Cubic Ag3TlZrS4 from first principles

This crystal was derived from Ag3TlTiS4 (P-43m) by replacing Ti by Zr.

How was it computed?
Structure relaxed by HSE06 in the program VASP. Also run on that structure: the hybrid RS-DDH (VASP). Relaxed separately: r2SCAN (VASP) and the machine-learned potential PET-OMAD-S.

Computing times, on virtual CPUs of a shared Intel Xeon server
Method | k-points | One run
HSE06 (VASP) | 2×2×2 | not given
r2SCAN (VASP) | 4×4×4 | not given
r2SCAN (GPAW) | 4×4×4 | 5.4 min on 4 CPUs
RS-DDH (VASP) | 2×2×2 | not given
PET-OMAD-S | n/a | under 1 s on 1 CPU
One run is the wall time to compute the 9-atom cell from scratch, at fixed geometry with those k-points, plus any analysis of its bands, orbitals and charges, which differs between methods. One run of RS-DDH (VASP) leaves out the run for its permittivity. Semilocal runs correct the energies, forces and stresses of HSE06 (VASP) for a coarse k-mesh, and a single run's time leaves them out.

Spin-orbit coupling is left out of the properties listed below, though the crystal holds Tl. The formation energy's elemental references include the S8 molecule. RS-DDH is a range-separated dielectric-dependent hybrid on PBE, with a quarter of exact exchange within the Thomas-Fermi range and a share 1/ε∞ beyond it. By the cell's electronic permittivity in PBEsol, 1/ε∞ is 17.5%. The HSE06 k-mesh is coarse, which can put its gap about 0.1 eV off.

Where are the atoms?
data_Ag3TlZrS4
_symmetry_space_group_name_H-M 'P-43m'
_symmetry_Int_Tables_number 215
_cell_length_a 6.31
_cell_length_b 6.31
_cell_length_c 6.31
_cell_angle_alpha 90
_cell_angle_beta 90
_cell_angle_gamma 90
loop_
_atom_site_label
_atom_site_fract_x
_atom_site_fract_y
_atom_site_fract_z
S1 0.2799 0.2799 0.2799
Zr1 0.5 0.5 0.5
Ag1 0 0.5 0.5
Tl1 0 0 0

Tl has 4 S at 3.06 Å.

What does the calculation predict?
Band gap (eV): HSE06 gives 2.91, r2SCAN gives 2.23, RS-DDH gives 3.15
Formation energy (eV/atom): HSE06 gives −0.723, r2SCAN gives −0.713, PET-OMAD-S gives −0.578
Volume per atom (Å³): HSE06 gives 27.92, r2SCAN gives 27.36, PET-OMAD-S gives 26.17
Bulk modulus (GPa): HSE06 gives 33, r2SCAN gives 36
Harmonic-mean hole mass (m_e): r2SCAN gives 0.81
Shear modulus (GPa): HSE06 gives 8, r2SCAN gives 5

In HSE06 the gap is indirect; the valence edge is mainly S p and Ag d.

What is known of its stability?
At 0 K, PBEsol in the program VASP finds no imaginary vibration at the zone centre, though PET-OMAD-S finds almost no stiffness against one strain.